Sc2Rh4Ni2BC (P4/mmm)

Sc2Rh4Ni2BC was built from ScRh2NiB (P4/mmm) by making a 1 + 1 superlattice of B and C (001) planes.

VASP relaxed the cell in r2SCAN, with PBE PAW potentials (B, C, Sc_sv, Ni, Rh_pv), a 520 eV cutoff, Gaussian smearing of 0.1 eV. A copy was also relaxed with the machine-learned potential SevenNet-0.

Computing times, on virtual CPUs of a shared Intel Xeon server
Method | k-points | One run
r2SCAN (VASP) | 8×8×5 | not given
r2SCAN (GPAW) | 8×8×5 | 6.2 min on 8 CPUs
OFR2 (VASP) | 8×8×5 | not given
MS2 (VASP) | 8×8×5 | not given
SevenNet-0 | n/a | under 1 s on 1 CPU
One run is the wall time to compute the 10-atom cell from scratch, at fixed geometry with those k-points, plus any analysis of its bands, orbitals and charges, which differs between methods.

The properties listed below are for a state with no moment on Ni. The formation energy's elemental references include diamond-cubic C. The density of states is a broadened average over interpolated bands, and can be 20% or more from the value at the Fermi level itself. A review of the runs doubts the density of states, as the average over energy may be far from the value at the Fermi level itself, and can even change the other way.

The crystal is tetragonal (P4/mmm). Its primitive cell in POSCAR format:
Sc2Rh4Ni2BC
1.0
4.0921 0 0
0 4.0921 0
0 0 7.732
C B Sc Ni Rh
1 1 2 2 4
Direct
0.5 0.5 0.25
0.5 0.5 0.75
0 0 0.9937
0 0 0.5063
0.5 0.5 0.007
0.5 0.5 0.493
0 0.5 0.25
0 0.5 0.75
0.5 0 0.25
0.5 0 0.75

Property | Method and value
Formation energy (eV/atom) | r2SCAN gives −0.604, SevenNet-0 gives −0.594
Volume per atom (Å³) | r2SCAN gives 12.95, SevenNet-0 gives 13.46
Bulk modulus (GPa) | SevenNet-0 gives 184
Density of states within 0.4 eV of E_F (states/eV per atom) | r2SCAN gives 0.46

It has no band gap in r2SCAN, and the states at the Fermi level are mainly Rh d and Ni d.

At 0 K, SevenNet-0 finds it unstable, with imaginary vibration at the zone centre (down to 84i cm⁻¹).